Relaxed structures: Al4CO4

In Al4CO4, one Al atom in 24 (site 2 of 3) was replaced by Ti or In. All runs used one cell of 54 atoms, in which the atoms and the lattice relaxed.

Al4CO4 (Cmc21), relaxed in r2SCAN+D3(BJ)-ATM:
{"group": "Cmc2_1", "cell": {"a": 5.731, "b": 8.51, "c": 9.074}, "sites": [["Al", "4a", 0, 0.0613, 0.999], ["Al", "4a", 0, 0.3984, 0.9187], ["Al", "8b", 0.2288, 0.3353, 0.2089], ["C", "4a", 0, 0.195, 0.8244], ["O", "4a", 0, 0.1941, 0.155], ["O", "4a", 0, 0.4415, 0.2985], ["O", "8b", 0.2449, 0.0658, 0.5329]]}

Ti substituting for Al (site 2 of 3) in Al4CO4 (Cmc21), 1 in 24, spin-polarized, relaxed in HSE06:
54
Lattice="0 -8.6024 0.0143 0 0.0152 -9.1502 8.6295 -4.3012 0.0071" pbc="T T T"
Al 2.876 -4.846 -9.124
Al 2.876 -7.721 -8.416
Al 8.612 -7.719 -8.398
Al 5.77 -3.418 -8.405
C 8.615 -5.97 -7.556
C 5.767 -10.271 -7.549
C 2.876 -5.983 -7.522
O 2.876 -9.11 -7.331
O 0.001 -4.771 -7.298
O 5.752 -4.771 -7.298
Al 4.219 -9.958 -6.499
Al 7.308 -9.959 -6.473
Al 1.303 -5.695 -6.482
Al 4.45 -5.695 -6.482
Al 7.074 -5.658 -6.48
Al 1.534 -1.355 -6.513
O 8.597 -11.16 -5.965
O 5.785 -6.859 -5.972
O 2.876 -2.47 -5.817
O 1.292 -9.088 -4.959
O 4.461 -9.088 -4.959
O 7.198 -9.105 -4.876
O 1.469 -4.848 -4.884
O 4.284 -4.848 -4.884
O 7.184 -4.803 -4.883
Al 8.576 -12.307 -4.564
Al 5.807 -8.006 -4.571
Al 2.876 -3.798 -4.536
Ti 2.876 -9.604 -3.911
Al 0.006 -5.161 -3.829
Al 5.747 -5.161 -3.829
C 5.757 -6.9 -2.955
C 8.626 -11.201 -2.948
C 2.876 -2.755 -2.89
O 2.876 -8.116 -2.669
O 8.621 -8.116 -2.703
O 5.761 -3.815 -2.71
Al 7.071 -11.498 -1.888
Al 1.562 -7.207 -1.896
Al 4.191 -7.207 -1.896
Al 7.311 -7.197 -1.895
Al 1.304 -2.953 -1.86
Al 4.449 -2.953 -1.86
O 5.742 -10.323 -1.376
O 2.876 -6.011 -1.367
O 0.011 -1.721 -1.391
O 7.158 -8.059 -0.303
O 1.396 -8.047 -0.288
O 4.357 -8.047 -0.288
O 1.463 -3.771 -0.262
O 4.29 -3.771 -0.262
O 7.225 -3.758 -0.31
Al 5.753 -9.15 0.007
Al 0 -0.547 -0.007

Ti substituting for Al (site 2 of 3) in Al4CO4 (Cmc21), 1 in 24, spin-polarized, relaxed in PBEsol:
54
Lattice="0 -8.5915 0.014 0 0.0149 -9.1666 8.6728 -4.2958 0.007" pbc="T T T"
Al 5.783 -9.113 -9.15
Al 8.671 -4.817 -9.157
Al 2.891 -4.832 -9.144
Al 2.891 -7.707 -8.432
Al 8.658 -7.704 -8.415
Al 5.796 -3.409 -8.422
C 5.795 -10.254 -7.559
C 8.66 -5.958 -7.566
C 2.891 -5.97 -7.54
O 2.891 -9.099 -7.339
O 0.001 -4.773 -7.317
O 5.781 -4.773 -7.317
Al 4.241 -9.953 -6.508
Al 7.344 -9.957 -6.486
Al 1.313 -5.697 -6.497
Al 4.469 -5.697 -6.497
Al 7.11 -5.661 -6.493
Al 1.541 -1.362 -6.522
O 8.644 -11.164 -5.981
O 5.81 -6.869 -5.988
O 2.891 -2.476 -5.828
O 1.304 -9.094 -4.946
O 4.478 -9.094 -4.946
O 7.233 -9.104 -4.881
O 1.477 -4.849 -4.89
O 4.305 -4.849 -4.89
O 7.222 -4.808 -4.888
Al 8.619 -12.301 -4.562
Al 5.836 -8.005 -4.569
Al 2.891 -3.799 -4.542
Ti 2.891 -9.602 -3.921
Al 0.007 -5.157 -3.837
Al 5.775 -5.157 -3.837
C 8.67 -11.19 -2.952
C 5.785 -6.894 -2.959
C 2.891 -2.742 -2.901
O 2.891 -8.117 -2.689
O 8.666 -8.093 -2.715
O 5.789 -3.798 -2.722
Al 7.11 -11.474 -1.893
Al 1.567 -7.199 -1.906
Al 4.215 -7.199 -1.906
Al 7.345 -7.178 -1.9
Al 1.31 -2.928 -1.868
Al 4.472 -2.928 -1.868
O 5.775 -10.291 -1.383
O 2.891 -5.998 -1.383
O 0.006 -1.7 -1.397
O 1.406 -8.034 -0.289
O 4.376 -8.034 -0.289
O 7.194 -8.039 -0.299
O 1.473 -3.755 -0.266
O 4.309 -3.755 -0.266
O 7.261 -3.743 -0.306

Ti substituting for Al (site 2 of 3) in Al4CO4 (Cmc21), 1 in 24, spin-polarized, relaxed in r2SCAN:
54
Lattice="0 -8.5884 0.014 0 0.0149 -9.148 8.6389 -4.2942 0.007" pbc="T T T"
Al 2.88 -4.832 -9.121
Al 2.88 -7.709 -8.41
Al 8.622 -7.706 -8.392
Al 5.776 -3.412 -8.399
C 8.625 -5.959 -7.554
C 5.773 -10.253 -7.547
C 2.88 -5.972 -7.52
O 2.88 -9.1 -7.33
O 0.001 -4.769 -7.298
O 5.758 -4.769 -7.298
Al 4.224 -9.949 -6.497
Al 7.315 -9.95 -6.472
Al 1.305 -5.695 -6.482
Al 4.455 -5.695 -6.482
Al 7.083 -5.655 -6.479
Al 1.535 -1.361 -6.511
O 8.606 -11.155 -5.97
O 5.793 -6.861 -5.977
O 2.88 -2.48 -5.821
O 1.291 -9.08 -4.955
O 4.468 -9.08 -4.955
O 7.208 -9.094 -4.874
O 1.468 -4.846 -4.881
O 4.291 -4.846 -4.881
O 7.19 -4.8 -4.881
Al 8.584 -12.292 -4.559
Al 5.814 -7.998 -4.566
Al 2.88 -3.8 -4.537
Ti 2.88 -9.6 -3.907
Al 0.006 -5.152 -3.824
Al 5.753 -5.152 -3.824
C 5.764 -6.889 -2.953
C 8.635 -11.183 -2.946
C 2.88 -2.757 -2.889
O 2.88 -8.099 -2.672
O 8.631 -8.096 -2.704
O 5.767 -3.802 -2.711
Al 7.08 -11.471 -1.889
Al 1.563 -7.19 -1.899
Al 4.197 -7.19 -1.899
Al 7.318 -7.177 -1.896
Al 1.305 -2.937 -1.86
Al 4.455 -2.937 -1.86
O 5.749 -10.291 -1.382
O 2.88 -5.99 -1.373
O 0.01 -1.703 -1.396
O 1.399 -8.029 -0.287
O 4.36 -8.029 -0.287
O 7.167 -8.04 -0.301
O 1.464 -3.758 -0.262
O 4.295 -3.758 -0.262
O 7.231 -3.746 -0.308
Al 5.759 -9.128 0.01
Al 0 -0.539 -0.004

Ti substituting for Al (site 2 of 3) in Al4CO4 (Cmc21), 1 in 24, spin-polarized, relaxed in r2SCAN+D3(BJ)-ATM:
54
Lattice="0 -8.5584 0.0139 0 0.0147 -9.1267 8.629 -4.2792 0.0069" pbc="T T T"
Al 2.876 -4.81 -9.099
Al 2.876 -7.68 -8.39
Al 8.612 -7.678 -8.371
Al 5.769 -3.398 -8.378
C 5.767 -10.215 -7.529
C 2.876 -5.949 -7.502
C 8.615 -5.936 -7.536
O 2.876 -9.072 -7.315
O 0.001 -4.755 -7.282
O 5.752 -4.755 -7.282
Al 4.219 -9.92 -6.483
Al 7.307 -9.92 -6.458
Al 1.303 -5.681 -6.468
Al 4.45 -5.681 -6.468
Al 7.075 -5.64 -6.465
Al 1.533 -1.362 -6.497
O 8.595 -11.126 -5.962
O 5.787 -6.847 -5.969
O 2.876 -2.481 -5.812
O 1.289 -9.054 -4.942
O 4.464 -9.054 -4.942
O 7.201 -9.067 -4.861
O 1.466 -4.836 -4.869
O 4.286 -4.836 -4.869
O 7.181 -4.788 -4.868
Al 5.808 -7.975 -4.554
Al 8.574 -12.254 -4.547
Al 2.876 -3.793 -4.525
Ti 2.876 -9.57 -3.898
Al 0.006 -5.135 -3.814
Al 5.746 -5.135 -3.814
C 8.625 -11.146 -2.939
C 5.757 -6.867 -2.946
C 2.876 -2.751 -2.881
O 2.876 -8.069 -2.666
O 8.621 -8.065 -2.698
O 5.761 -3.785 -2.705
Al 7.072 -11.426 -1.885
Al 1.561 -7.161 -1.895
Al 4.192 -7.161 -1.895
Al 7.31 -7.146 -1.892
Al 1.303 -2.921 -1.856
Al 4.45 -2.921 -1.856
O 5.742 -10.245 -1.385
O 2.876 -5.959 -1.376
O 0.01 -1.686 -1.398
O 1.398 -7.995 -0.285
O 4.355 -7.995 -0.285
O 7.16 -8.006 -0.299
O 1.463 -3.739 -0.259
O 4.29 -3.739 -0.259
O 7.222 -3.727 -0.305
Al 5.753 -9.09 0.012
Al 0 -0.531 -0.002

In substituting for Al (site 2 of 3) in Al4CO4 (Cmc21), 1 in 24, relaxed in HSE06:
54
Lattice="0 -8.6565 -0.0064 0 -0.0068 -9.1577 8.6311 -4.3283 -0.0032" pbc="T T T"
Al 2.877 -4.877 -9.084
Al 2.877 -7.789 -8.436
Al 8.599 -7.785 -8.411
Al 5.786 -3.457 -8.408
C 5.769 -10.355 -7.592
C 8.616 -6.027 -7.589
C 2.877 -6.057 -7.521
O 2.877 -9.191 -7.372
O 8.629 -9.148 -7.316
O 5.756 -4.82 -7.313
Al 4.208 -10.06 -6.54
Al 7.3 -10.031 -6.503
Al 1.295 -5.755 -6.496
Al 4.459 -5.755 -6.496
Al 7.085 -5.703 -6.5
Al 1.546 -1.404 -6.534
O 8.587 -11.237 -5.994
O 5.798 -6.909 -5.99
O 2.877 -2.587 -5.941
O 1.273 -9.176 -5.018
O 4.481 -9.176 -5.018
O 7.199 -9.164 -4.909
O 1.46 -4.901 -4.903
O 4.294 -4.901 -4.903
O 7.186 -4.836 -4.906
Al 8.583 -12.399 -4.607
Al 5.802 -8.071 -4.603
Al 2.877 -3.85 -4.605
Al 8.626 -9.534 -3.856
Al 5.759 -5.205 -3.853
In 2.877 -9.652 -3.762
C 8.618 -11.275 -2.983
C 5.767 -6.947 -2.98
C 2.877 -2.895 -2.891
O 8.612 -8.2 -2.714
O 2.877 -7.945 -2.734
O 5.773 -3.872 -2.711
Al 7.07 -11.58 -1.921
Al 7.315 -7.252 -1.917
Al 1.549 -7.159 -1.889
Al 4.205 -7.159 -1.889
Al 1.294 -3.027 -1.855
Al 4.461 -3.027 -1.855
O 5.725 -10.409 -1.414
O 0.03 -1.753 -1.407
O 2.877 -5.983 -1.334
O 1.403 -8.087 -0.325
O 4.351 -8.087 -0.325
O 7.152 -8.116 -0.326
O 7.233 -3.788 -0.323
O 1.458 -3.798 -0.244
O 4.296 -3.798 -0.244
Al 5.742 -9.214 -0.033
Al 0.012 -0.558 -0.026

In substituting for Al (site 2 of 3) in Al4CO4 (Cmc21), 1 in 24, relaxed in PBEsol:
54
Lattice="0 -8.6553 -0.0083 0 -0.0088 -9.1773 8.6702 -4.3277 -0.0041" pbc="T T T"
Al 2.89 -4.871 -9.097
Al 2.89 -7.787 -8.459
Al 8.637 -7.78 -8.43
Al 5.813 -3.452 -8.426
C 5.795 -10.351 -7.61
C 8.656 -6.023 -7.606
C 2.89 -6.058 -7.538
O 2.89 -9.197 -7.395
O 8.669 -9.153 -7.337
O 5.781 -4.826 -7.333
Al 4.228 -10.069 -6.557
Al 7.331 -10.036 -6.52
Al 1.303 -5.763 -6.512
Al 4.477 -5.763 -6.512
Al 7.119 -5.708 -6.515
Al 1.553 -1.413 -6.549
O 8.626 -11.25 -6.012
O 5.825 -6.922 -6.008
O 2.89 -2.604 -5.963
O 1.28 -9.187 -5.025
O 4.5 -9.187 -5.025
O 7.231 -9.169 -4.918
O 1.467 -4.908 -4.912
O 4.313 -4.908 -4.912
O 7.219 -4.842 -4.914
Al 8.624 -12.405 -4.611
Al 5.826 -8.078 -4.607
Al 2.89 -3.856 -4.614
Al 8.666 -9.538 -3.868
Al 5.785 -5.21 -3.864
In 2.89 -9.655 -3.765
C 8.656 -11.278 -2.991
C 5.794 -6.95 -2.987
C 2.89 -2.901 -2.898
O 2.89 -7.923 -2.766
O 8.652 -8.197 -2.723
O 5.798 -3.869 -2.719
Al 7.103 -11.573 -1.928
Al 1.553 -7.151 -1.9
Al 4.227 -7.151 -1.9
Al 7.347 -7.245 -1.924
Al 1.301 -3.02 -1.86
Al 4.479 -3.02 -1.86
O 5.751 -10.397 -1.423
O 0.029 -1.741 -1.415
O 2.89 -5.97 -1.342
O 1.411 -8.082 -0.33
O 4.369 -8.082 -0.33
O 7.183 -8.108 -0.324
O 7.267 -3.78 -0.32
O 1.466 -3.788 -0.24
O 4.314 -3.788 -0.24
Al 5.767 -9.206 -0.03
Al 0.013 -0.551 -0.022

In substituting for Al (site 2 of 3) in Al4CO4 (Cmc21), 1 in 24, relaxed in r2SCAN:
54
Lattice="0 -8.6433 -0.006 0 -0.0064 -9.1551 8.6393 -4.3216 -0.003" pbc="T T T"
Al 2.88 -4.863 -9.078
Al 2.88 -7.778 -8.431
Al 8.607 -7.772 -8.403
Al 5.792 -3.45 -8.4
C 5.774 -10.336 -7.59
C 8.625 -6.015 -7.587
C 2.88 -6.048 -7.518
O 2.88 -9.183 -7.372
O 8.638 -9.138 -7.314
O 5.761 -4.817 -7.311
Al 4.213 -10.051 -6.538
Al 7.306 -10.022 -6.502
Al 1.297 -5.755 -6.495
Al 4.463 -5.755 -6.495
Al 7.092 -5.7 -6.499
Al 1.547 -1.408 -6.532
O 8.594 -11.234 -5.998
O 5.805 -6.912 -5.995
O 2.88 -2.594 -5.941
O 1.275 -9.167 -5.015
O 4.485 -9.167 -5.015
O 7.208 -9.154 -4.906
O 1.46 -4.9 -4.9
O 4.3 -4.9 -4.9
O 7.191 -4.833 -4.903
Al 8.591 -12.385 -4.602
Al 5.808 -8.063 -4.599
Al 2.88 -3.852 -4.603
Al 8.634 -9.519 -3.851
In 2.88 -9.642 -3.752
Al 5.764 -5.197 -3.848
C 8.625 -11.258 -2.982
C 5.774 -6.937 -2.979
C 2.88 -2.903 -2.886
O 8.62 -8.184 -2.712
O 2.88 -7.917 -2.747
O 5.779 -3.862 -2.709
Al 7.077 -11.555 -1.92
Al 7.321 -7.233 -1.917
Al 1.549 -7.139 -1.892
Al 4.21 -7.139 -1.892
Al 1.294 -3.015 -1.853
Al 4.465 -3.015 -1.853
O 5.73 -10.38 -1.419
O 0.03 -1.737 -1.413
O 2.88 -5.96 -1.338
O 1.407 -8.071 -0.327
O 4.352 -8.071 -0.327
O 7.16 -8.098 -0.323
O 7.239 -3.776 -0.32
O 1.458 -3.786 -0.24
O 4.302 -3.786 -0.24
Al 5.747 -9.193 -0.031
Al 0.012 -0.55 -0.025

In substituting for Al (site 2 of 3) in Al4CO4 (Cmc21), 1 in 24, relaxed in r2SCAN+D3(BJ)-ATM:
54
Lattice="0 -8.6153 -0.0062 0 -0.0066 -9.1334 8.6285 -4.3077 -0.0031" pbc="T T T"
Al 2.876 -4.842 -9.053
Al 2.876 -7.752 -8.411
Al 8.595 -7.745 -8.382
Al 5.786 -3.438 -8.379
C 5.767 -10.301 -7.572
C 8.614 -5.993 -7.569
C 2.876 -6.029 -7.5
O 2.876 -9.157 -7.356
O 8.627 -9.112 -7.297
O 5.754 -4.804 -7.294
Al 4.207 -10.024 -6.523
Al 7.297 -9.994 -6.487
Al 1.295 -5.742 -6.48
Al 4.457 -5.742 -6.48
Al 7.084 -5.686 -6.484
Al 1.545 -1.409 -6.517
O 8.582 -11.207 -5.99
O 5.799 -6.899 -5.986
O 2.876 -2.595 -5.933
O 1.273 -9.144 -5.001
O 4.479 -9.144 -5.001
O 7.199 -9.13 -4.893
O 1.458 -4.889 -4.887
O 4.295 -4.889 -4.887
O 7.182 -4.822 -4.89
Al 8.58 -12.35 -4.59
Al 5.8 -8.042 -4.587
Al 2.876 -3.845 -4.591
Al 8.624 -9.489 -3.841
Al 5.757 -5.182 -3.838
In 2.876 -9.611 -3.739
C 8.614 -11.224 -2.974
C 5.767 -6.916 -2.971
C 2.876 -2.897 -2.878
O 8.609 -8.156 -2.705
O 2.876 -7.882 -2.747
O 5.771 -3.848 -2.702
Al 7.068 -11.513 -1.916
Al 7.313 -7.205 -1.913
Al 1.548 -7.109 -1.889
Al 4.205 -7.109 -1.889
Al 1.293 -3.002 -1.849
Al 4.459 -3.002 -1.849
O 5.722 -10.338 -1.421
O 0.03 -1.722 -1.415
O 2.876 -5.931 -1.339
O 7.151 -8.066 -0.321
O 1.406 -8.04 -0.327
O 4.346 -8.04 -0.327
O 7.23 -3.759 -0.318
O 1.456 -3.769 -0.237
O 4.296 -3.769 -0.237
Al 5.74 -9.159 -0.03
Al 0.013 -0.543 -0.024
